Relaxed structures: Mo5Ge3

A uniaxial stress strained Mo5Ge3 along [001]. Positive strain is tensile. The atoms and the rest of the lattice relaxed, so that the only stress is the imposed one.

Mo5Ge3 (I4/mcm), relaxed in r2SCAN:
{"group": "I4/mcm", "cell": {"a": 9.847, "c": 4.958}, "sites": [["Ge", "4a", 0, 0, 0.25], ["Ge", "8h", 0.1679, 0.3321, 0.5], ["Mo", "4b", 0, 0.5, 0.25], ["Mo", "16k", 0.0774, 0.2299, 0]]}

Mo5Ge3 (I4/mcm), -1.5% uniaxial strain along [001], relaxed in r2SCAN:
{"group": "I4/mcm", "cell": {"a": 9.884, "c": 4.884}, "sites": [["Ge", "4a", 0, 0, 0.25], ["Ge", "8h", 0.1681, 0.3319, 0.5], ["Mo", "4b", 0, 0.5, 0.25], ["Mo", "16k", 0.0778, 0.23, 0]]}

Mo5Ge3 (I4/mcm), -1.5% uniaxial strain along [001], relaxed in PBEsol:
{"group": "I4/mcm", "cell": {"a": 9.834, "c": 4.857}, "sites": [["Ge", "4a", 0, 0, 0.25], ["Ge", "8h", 0.1684, 0.3316, 0.5], ["Mo", "4b", 0, 0.5, 0.25], ["Mo", "16k", 0.0774, 0.2299, 0]]}

Mo5Ge3 (I4/mcm), -0.75% uniaxial strain along [001], relaxed in r2SCAN:
{"group": "I4/mcm", "cell": {"a": 9.865, "c": 4.921}, "sites": [["Ge", "4a", 0, 0, 0.25], ["Ge", "8h", 0.168, 0.332, 0.5], ["Mo", "4b", 0, 0.5, 0.25], ["Mo", "16k", 0.0776, 0.2299, 0]]}

Mo5Ge3 (I4/mcm), -0.75% uniaxial strain along [001], relaxed in PBEsol:
{"group": "I4/mcm", "cell": {"a": 9.815, "c": 4.894}, "sites": [["Ge", "4a", 0, 0, 0.25], ["Ge", "8h", 0.1683, 0.3317, 0.5], ["Mo", "4b", 0, 0.5, 0.25], ["Mo", "16k", 0.0772, 0.2298, 0]]}

Mo5Ge3 (I4/mcm), +0.75% uniaxial strain along [001], relaxed in r2SCAN:
{"group": "I4/mcm", "cell": {"a": 9.829, "c": 4.996}, "sites": [["Ge", "4a", 0, 0, 0.25], ["Ge", "8h", 0.1679, 0.3321, 0.5], ["Mo", "4b", 0, 0.5, 0.25], ["Mo", "16k", 0.0772, 0.2298, 0]]}

Mo5Ge3 (I4/mcm), +0.75% uniaxial strain along [001], relaxed in PBEsol:
{"group": "I4/mcm", "cell": {"a": 9.779, "c": 4.968}, "sites": [["Ge", "4a", 0, 0, 0.25], ["Ge", "8h", 0.1682, 0.3318, 0.5], ["Mo", "4b", 0, 0.5, 0.25], ["Mo", "16k", 0.0768, 0.2296, 0]]}

Mo5Ge3 (I4/mcm), +1.5% uniaxial strain along [001], relaxed in r2SCAN:
{"group": "I4/mcm", "cell": {"a": 9.811, "c": 5.033}, "sites": [["Ge", "4a", 0, 0, 0.25], ["Ge", "8h", 0.1678, 0.3322, 0.5], ["Mo", "4b", 0, 0.5, 0.25], ["Mo", "16k", 0.077, 0.2297, 0]]}

Mo5Ge3 (I4/mcm), +1.5% uniaxial strain along [001], relaxed in PBEsol:
{"group": "I4/mcm", "cell": {"a": 9.761, "c": 5.005}, "sites": [["Ge", "4a", 0, 0, 0.25], ["Ge", "8h", 0.1681, 0.3319, 0.5], ["Mo", "4b", 0, 0.5, 0.25], ["Mo", "16k", 0.0766, 0.2295, 0]]}

Mo5Ge3 (I4/mcm), +1.5% uniaxial strain along [001], other dimensions held, relaxed in r2SCAN:
{"group": "I4/mcm", "cell": {"a": 9.847, "c": 5.033}, "sites": [["Ge", "4a", 0, 0, 0.25], ["Ge", "8h", 0.1678, 0.3322, 0.5], ["Mo", "4b", 0, 0.5, 0.25], ["Mo", "16k", 0.0771, 0.23, 0]]}

Mo5Ge3 (I4/mcm), +1.5% uniaxial strain along [001], other dimensions held, relaxed in PBEsol:
{"group": "I4/mcm", "cell": {"a": 9.797, "c": 5.005}, "sites": [["Ge", "4a", 0, 0, 0.25], ["Ge", "8h", 0.1681, 0.3319, 0.5], ["Mo", "4b", 0, 0.5, 0.25], ["Mo", "16k", 0.0767, 0.2297, 0]]}
